Relaxed structures: TiCl3

In a sheet of TiCl3, one Ti atom in 8 was replaced by Fe or Pb. All runs used one cell of 32 atoms, in which the atoms and the in-plane lattice relaxed.

Fe substituting for Ti in a sheet of TiCl3, 1 in 8, spin-polarized, relaxed in PBE (VASP):
32
Lattice="12.2269 0 0 -6.1135 10.5888 0 0 0 15.8092" pbc="T T F"
Cl 5.073 1.921 6.518
Cl 11.123 1.883 6.494
Cl 1.914 3.433 6.518
Cl 8.101 3.43 6.511
Cl -0.907 5.3 6.511
Cl 5.239 5.309 6.494
Cl 1.997 7.148 6.498
Cl 8.09 7.153 6.511
Cl -1.079 8.692 6.494
Cl 5.038 8.744 6.498
Cl -3.93 10.53 6.518
Cl 2.135 10.58 6.498
Ti 9.17 1.729 7.905
Fe 3.057 1.765 7.905
Ti -0.01 3.535 7.905
Ti 6.123 3.535 7.905
Ti 0.031 7.077 7.905
Ti 6.082 7.077 7.905
Ti -3.057 8.813 7.905
Ti 3.057 8.824 7.905
Cl 1.041 1.921 9.291
Cl 7.217 1.883 9.316
Cl 4.2 3.433 9.291
Cl 10.24 3.43 9.299
Cl 0.874 5.309 9.316
Cl 7.02 5.3 9.299
Cl 4.117 7.148 9.311
Cl -1.977 7.153 9.299
Cl 1.075 8.744 9.311
Cl 7.192 8.692 9.316
Cl -2.184 10.53 9.291
Cl 3.978 10.58 9.311

Pb substituting for Ti in a sheet of TiCl3, 1 in 8, spin-polarized, relaxed in PBE (VASP):
32
Lattice="12.5878 0 0 -6.2939 10.9014 0 0 0 15.8092" pbc="T T F"
Cl 5.552 2.132 6.431
Cl 1.671 3.742 6.431
Cl -4.076 10.478 6.431
Cl 8.617 0.036 6.548
Cl 11.424 2.002 6.52
Cl 8.466 3.621 6.488
Cl -1.075 5.521 6.488
Cl 5.463 5.458 6.52
Cl 8.344 7.21 6.488
Cl 1.954 7.444 6.548
Cl -1.152 8.892 6.52
Cl 5.164 8.872 6.548
Pb 3.147 1.817 7.905
Ti 9.441 1.935 7.905
Ti -0.168 3.731 7.905
Ti 6.462 3.731 7.905
Ti -0.102 7.209 7.905
Ti 6.396 7.209 7.905
Ti -3.147 8.891 7.905
Ti 3.147 9.084 7.905
Cl 10.265 0.036 9.261
Cl 7.458 2.002 9.289
Cl 10.416 3.621 9.321
Cl 0.831 5.458 9.289
Cl 7.369 5.521 9.321
Cl -2.05 7.21 9.321
Cl 4.34 7.444 9.261
Cl 1.13 8.872 9.261
Cl 7.446 8.892 9.289
Cl 0.742 2.132 9.378
Cl 4.622 3.742 9.378
Cl -2.218 10.478 9.378
